Crystal record: YCuHfS4 (Imma)

This crystal was derived from ScCuHfS4 (Imma) by replacing Sc by Y.

How was it computed?
Structure relaxed by r2SCAN in our DFT code. Also run on that structure: the hybrid HSE06 (VASP).

Computing times, on virtual CPUs of a shared AMD EPYC server
Method | k-points | One run
r2SCAN (our DFT code) | 5×5×5 | 1.7 min on 1 CPU
r2SCAN+D3(BJ)-ATM (our DFT code) | 5×5×5 | 2.1 min on 1 CPU
HSE06 (VASP) | 3×3×3 | not given
PBE0+SOC (our DFT code) | 3×3×3 | 3.5 min on 8 CPUs
One run is the wall time to compute the 14-atom cell from scratch, at fixed geometry with those k-points, plus any analysis of its bands, orbitals and charges, which differs between methods.

The formation energy's elemental references include the S8 molecule. For the thermal conductivity, force constants were fitted to randomly displaced supercells, with k-meshes of their own, for the phonons' Boltzmann equation with three-phonon, four-phonon and isotope scattering. The crystal is perfect, ordered and at its 0 K volume, and conduction and scattering by electrons are left out. With r2SCAN or PBEsol, half of about 90 measured crystals came within a fifth and nine in ten within a factor of 2, not counting the softest and most anharmonic, for which no value is given. Heat that tunnels between modes is added, by Wigner's formula. Where vibrations are sensitive to thermal motion, as here, PBEsol has typically come out a sixth too low. A learned potential lacks long-range dipole forces, and is typically 10 to 25% from DFT.

What does the calculation predict?
Property | r2SCAN | HSE06
Band gap (eV) | 0.27 | 0.99
Formation energy (eV/atom) | −1.709 | n/a
Volume per atom (Å³) | 21.52 | n/a
Mean lattice thermal conductivity at 300 K (W/(m K)) | 2.50 | n/a

The r2SCAN gap is so narrow that the bands may be crossed or inverted. PBE0 typically makes a semiconductor's gap 0.5 eV too wide. The hybrid PBE0+SOC in our DFT code disagrees on the band gap, giving 1.65 eV. Local-orbital PBEsol in the program SIESTA disagrees on the band gap, giving 0.00 eV.

What is known of its stability?
At 0 K, r2SCAN finds no imaginary vibration at the zone centre.

Where are the atoms?
{"space_group": "Imma (No. 74)", "abc_angstrom": [7.431, 7.593, 10.681], "angles": [90, 90, 90], "sites": [["S", "8h", 0, 0.0137, 0.2551], ["S", "8i", 0.256, 0.25, 0.0126], ["Y", "4a", 0, 0, 0], ["Cu", "4e", 0, 0.25, 0.6212], ["Hf", "4c", 0.25, 0.25, 0.25]]}